Crystal record: In3SbP2 (I-4m2)

This crystal was derived from InSb (F-43m) by replacing 66.7% of the Sb by P in an ordered pattern. Its cell repeats the parent's along one axis only, so it is a superlattice, whose gap and energy can be far from those of a well-mixed alloy.

Method
Our DFT code relaxed the cell in PBE, with our DFT code's soft PAW datasets, plane waves to 420 eV, Gaussian smearing of 0.02 eV. That geometry also served for the hybrid HSE03 (VASP). A copy was also relaxed with the machine-learned potential PET-OMat-S.

Computing times, on virtual CPUs of a shared Intel Xeon (Granite Rapids) server
Method | k-points | One run
PBE (our DFT code) | 4×4×4 | 22 s on 1 CPU
r2SCAN (our DFT code) | 4×4×4 | 23 s on 1 CPU
HSE03 (VASP) | 2×2×2 | not given
PET-OMat-S | n/a | 1 s on 1 CPU
One run is the wall time to compute the 6-atom cell from scratch, at fixed geometry with those k-points, plus any analysis of its bands, orbitals and charges, which differs between methods.

The formation energy's elemental references include orthorhombic P. The hardness isn't simulated, but is estimated as 0.151 times the shear modulus, by Teter's empirical rule. In tests on known covalent crystals, that was typically within 20% of the measured hardness, and at times 50% off. It leaves out the hardening of real samples by alloying, dopants and other defects.

Structure
The crystal is tetragonal (I-4m2). Its primitive cell in extended XYZ format, in Å:
6
Lattice="3.1083 0 3.1083 3.1083 0 -3.1083 0 9.2009 -3.1083" pbc="T T T"
In 3.108 0.22 -3.108
In 3.108 5.914 -3.108
In 3.108 3.067 0
P 4.662 4.488 -1.554
P 1.554 1.646 -1.554
Sb 1.554 7.667 -1.554

Stability
At 0 K, PBE finds no imaginary vibration at the zone centre.

Properties
Property | Method and value
Band gap (eV) | PBE gives 0.00, HSE03 gives 0.35
Formation energy (eV/atom) | PBE gives −0.142, PET-OMat-S gives −0.153
Volume per atom (Å³) | PBE gives 29.63, PET-OMat-S gives 29.60
Bulk modulus (GPa) | PBE gives 50, PET-OMat-S gives 48
Vickers hardness estimate (GPa) | PET-OMat-S gives 3.6
Shear modulus (GPa) | PET-OMat-S gives 24

It has no band gap in PBE.